Relaxed structures: YWN3

In YWN3, every Y atom was replaced by Sc or La. Each began in the structure of YWN3, and the atoms and the lattice relaxed within its symmetry.

ScWN3 (Pmc21), unstable to distortion according to a learned potential, relaxed in r2SCAN:
{"group": "Pmc2_1", "cell": {"a": 3.472, "b": 5.811, "c": 5.894}, "sites": [["N", "2a", 0, 0.2096, 0.3645], ["N", "2b", 0.5, 0.1125, 0.715], ["N", "2b", 0.5, 0.4036, 0.085], ["Sc", "2a", 0, 0.1464, 0.0056], ["W", "2b", 0.5, 0.3074, 0.4679]]}

ScWN3 (Pmc21), unstable to distortion according to a learned potential, relaxed in PBEsol:
{"group": "Pmc2_1", "cell": {"a": 3.473, "b": 5.771, "c": 5.822}, "sites": [["N", "2a", 0, 0.2082, 0.3636], ["N", "2b", 0.5, 0.1104, 0.7187], ["N", "2b", 0.5, 0.4029, 0.0875], ["Sc", "2a", 0, 0.1471, 0.0026], ["W", "2b", 0.5, 0.3059, 0.4658]]}

LaWN3 (Pmc21), relaxed in PBEsol:
{"group": "Pmc2_1", "cell": {"a": 3.964, "b": 5.622, "c": 5.696}, "sites": [["La", "2a", 0, 0.2412, 0.9581], ["N", "2a", 0, 0.2542, 0.4026], ["N", "2b", 0.5, 0.0363, 0.699], ["N", "2b", 0.5, 0.4579, 0.1243], ["W", "2b", 0.5, 0.2575, 0.4542]]}

LaWN3 (Pmc21), held on the lattice of YWN3, relaxed in r2SCAN:
{"group": "Pmc2_1", "cell": {"a": 3.575, "b": 5.96, "c": 6.076}, "sites": [["La", "2a", 0, 0.1864, 0.9772], ["N", "2a", 0, 0.2348, 0.3748], ["N", "2b", 0.5, 0.0653, 0.6811], ["N", "2b", 0.5, 0.4542, 0.1333], ["W", "2b", 0.5, 0.2927, 0.4717]]}

LaWN3 (Pmc21), held on the lattice of YWN3, relaxed in PBEsol:
{"group": "Pmc2_1", "cell": {"a": 3.581, "b": 5.9, "c": 5.987}, "sites": [["La", "2a", 0, 0.195, 0.9724], ["N", "2a", 0, 0.2305, 0.3733], ["N", "2b", 0.5, 0.0506, 0.6808], ["N", "2b", 0.5, 0.4633, 0.1425], ["W", "2b", 0.5, 0.2842, 0.4691]]}
